Computed properties of HfRuIr2O8 (P-1)

HfRuIr2O8 was derived from HfIr3O8 (R-3; itself made from IrO2 by substitution) by replacing 33.3% of the Ir by Ru in an ordered pattern.

Structure relaxed by PBE in our DFT code. Relaxed separately: the machine-learned potential SevenNet-l3i5 and r2SCAN (our DFT code).

Computing times, on virtual CPUs of a shared Intel Xeon (Granite Rapids) server
Method | k-points | One run
PBE (our DFT code) | 6×6×6 | 1.7 min on 8 CPUs
r2SCAN (our DFT code) | 6×6×6 | 81 s on 12 CPUs
SevenNet-l3i5 | n/a | under 1 s on 1 CPU
One run is the wall time to compute the 12-atom cell from scratch, at fixed geometry with those k-points, plus any analysis of its bands, orbitals and charges, which differs between methods.

A machine-learned potential finds that this structure, once disturbed, distorts and gains at least 5 meV per atom. Relaxed with PBE (VASP) in place of PBE (our DFT code), this cell has proportions that differ by 5%, so its geometry is uncertain. PBE often misses the gap of magnetic compounds like this one. Bulk HfRuIr2O8 was computed with parallel spins. At its relaxed geometry under PBE, the lower of two antiparallel starts ends within 15 meV per magnetic atom, so the true order is left open.

{"space_group": "P-1 (No. 2)", "abc_angstrom": [4.998, 5.008, 5.023], "angles": [93.01, 93.18, 93.01], "sites": [["O", "2i", 0.3507, 0.6692, 0.1404], ["O", "2i", 0.1911, 0.1897, 0.1885], ["O", "2i", 0.6711, 0.1397, 0.3504], ["O", "2i", 0.1387, 0.3484, 0.6691], ["Hf", "1h", 0.5, 0.5, 0.5], ["Ru", "1b", 0, 0, 0.5], ["Ir", "1c", 0, 0.5, 0], ["Ir", "1d", 0.5, 0, 0]]}

Formation energy (eV/atom): PBE gives −1.348, SevenNet-l3i5 gives −1.371
Spin moment per atom (μB): PBE gives 0.11, r2SCAN gives 0.17
Volume per atom (Å³): PBE gives 10.43, SevenNet-l3i5 gives 10.50
Bulk modulus (GPa): SevenNet-l3i5 gives 267

It has no band gap in PBE, and the states at the Fermi level are mainly Ir d, O p and Ru d.

At 0 K, SevenNet-l3i5 finds it unstable, with imaginary vibration at the zone centre (down to 53i cm⁻¹).